Relaxed structures: InAl5N5Sb

Biaxial strain was applied to InAl5N5Sb in the (0001) plane. Positive strain is tensile. Indices refer to the conventional cell of the ordered crystal (P3m1). The atoms and the rest of the lattice relaxed, so that the only stress is the imposed one.

InAl5N5Sb (P3m1), unstable to distortion according to a learned potential, relaxed in PBEsol:
{"group": "P3m1", "cell": {"a": 3.167, "c": 18.587}, "sites": [["Al", "1b", "1/3", "2/3", 0.7214], ["Al", "1b", "1/3", "2/3", 0.9887], ["Al", "1c", "2/3", "1/3", 0.1221], ["Al", "1c", "2/3", "1/3", 0.5865], ["Al", "1c", "2/3", "1/3", 0.855], ["In", "1b", "1/3", "2/3", 0.2752], ["N", "1b", "1/3", "2/3", 0.09], ["N", "1b", "1/3", "2/3", 0.8228], ["N", "1c", "2/3", "1/3", 0.2224], ["N", "1c", "2/3", "1/3", 0.6896], ["N", "1c", "2/3", "1/3", 0.9564], ["Sb", "1b", "1/3", "2/3", 0.4298]]}

InAl5N5Sb (P3m1), -2% biaxial strain in the (0001) plane, relaxed in PBEsol:
{"group": "P3m1", "cell": {"a": 3.104, "c": 18.917}, "sites": [["Al", "1b", "1/3", "2/3", 0.7238], ["Al", "1b", "1/3", "2/3", 0.9891], ["Al", "1c", "2/3", "1/3", 0.1215], ["Al", "1c", "2/3", "1/3", 0.5902], ["Al", "1c", "2/3", "1/3", 0.8564], ["In", "1b", "1/3", "2/3", 0.2747], ["N", "1b", "1/3", "2/3", 0.0886], ["N", "1b", "1/3", "2/3", 0.8234], ["N", "1c", "2/3", "1/3", 0.2199], ["N", "1c", "2/3", "1/3", 0.6912], ["N", "1c", "2/3", "1/3", 0.9559], ["Sb", "1b", "1/3", "2/3", 0.4253]]}

InAl5N5Sb (P3m1), -1% biaxial strain in the (0001) plane, relaxed in PBEsol:
{"group": "P3m1", "cell": {"a": 3.136, "c": 18.771}, "sites": [["Al", "1b", "1/3", "2/3", 0.7229], ["Al", "1b", "1/3", "2/3", 0.9889], ["Al", "1c", "2/3", "1/3", 0.1217], ["Al", "1c", "2/3", "1/3", 0.5888], ["Al", "1c", "2/3", "1/3", 0.8558], ["In", "1b", "1/3", "2/3", 0.2747], ["N", "1b", "1/3", "2/3", 0.0892], ["N", "1b", "1/3", "2/3", 0.8233], ["N", "1c", "2/3", "1/3", 0.2209], ["N", "1c", "2/3", "1/3", 0.6907], ["N", "1c", "2/3", "1/3", 0.9562], ["Sb", "1b", "1/3", "2/3", 0.427]]}

InAl5N5Sb (P3m1), +1% biaxial strain in the (0001) plane, relaxed in PBEsol:
{"group": "P3m1", "cell": {"a": 3.199, "c": 18.425}, "sites": [["Al", "1b", "1/3", "2/3", 0.7203], ["Al", "1b", "1/3", "2/3", 0.9884], ["Al", "1c", "2/3", "1/3", 0.1223], ["Al", "1c", "2/3", "1/3", 0.5848], ["Al", "1c", "2/3", "1/3", 0.8542], ["In", "1b", "1/3", "2/3", 0.2754], ["N", "1b", "1/3", "2/3", 0.0907], ["N", "1b", "1/3", "2/3", 0.8226], ["N", "1c", "2/3", "1/3", 0.2236], ["N", "1c", "2/3", "1/3", 0.689], ["N", "1c", "2/3", "1/3", 0.9566], ["Sb", "1b", "1/3", "2/3", 0.4321]]}

InAl5N5Sb (P3m1), +2% biaxial strain in the (0001) plane, relaxed in PBEsol:
{"group": "P3m1", "cell": {"a": 3.231, "c": 18.312}, "sites": [["Al", "1b", "1/3", "2/3", 0.7199], ["Al", "1b", "1/3", "2/3", 0.9881], ["Al", "1c", "2/3", "1/3", 0.122], ["Al", "1c", "2/3", "1/3", 0.5842], ["Al", "1c", "2/3", "1/3", 0.8538], ["In", "1b", "1/3", "2/3", 0.275], ["N", "1b", "1/3", "2/3", 0.0911], ["N", "1b", "1/3", "2/3", 0.8229], ["N", "1c", "2/3", "1/3", 0.2242], ["N", "1c", "2/3", "1/3", 0.6891], ["N", "1c", "2/3", "1/3", 0.9569], ["Sb", "1b", "1/3", "2/3", 0.433]]}

InAl5N5Sb (P3m1), +2% biaxial strain in the (0001) plane, other dimensions held, relaxed in PBEsol:
{"group": "P3m1", "cell": {"a": 3.231, "c": 18.591}, "sites": [["Al", "1b", "1/3", "2/3", 0.7229], ["Al", "1b", "1/3", "2/3", 0.9882], ["Al", "1c", "2/3", "1/3", 0.1207], ["Al", "1c", "2/3", "1/3", 0.5888], ["Al", "1c", "2/3", "1/3", 0.8554], ["In", "1b", "1/3", "2/3", 0.2717], ["N", "1b", "1/3", "2/3", 0.0898], ["N", "1b", "1/3", "2/3", 0.8245], ["N", "1c", "2/3", "1/3", 0.2214], ["N", "1c", "2/3", "1/3", 0.6923], ["N", "1c", "2/3", "1/3", 0.9571], ["Sb", "1b", "1/3", "2/3", 0.4272]]}
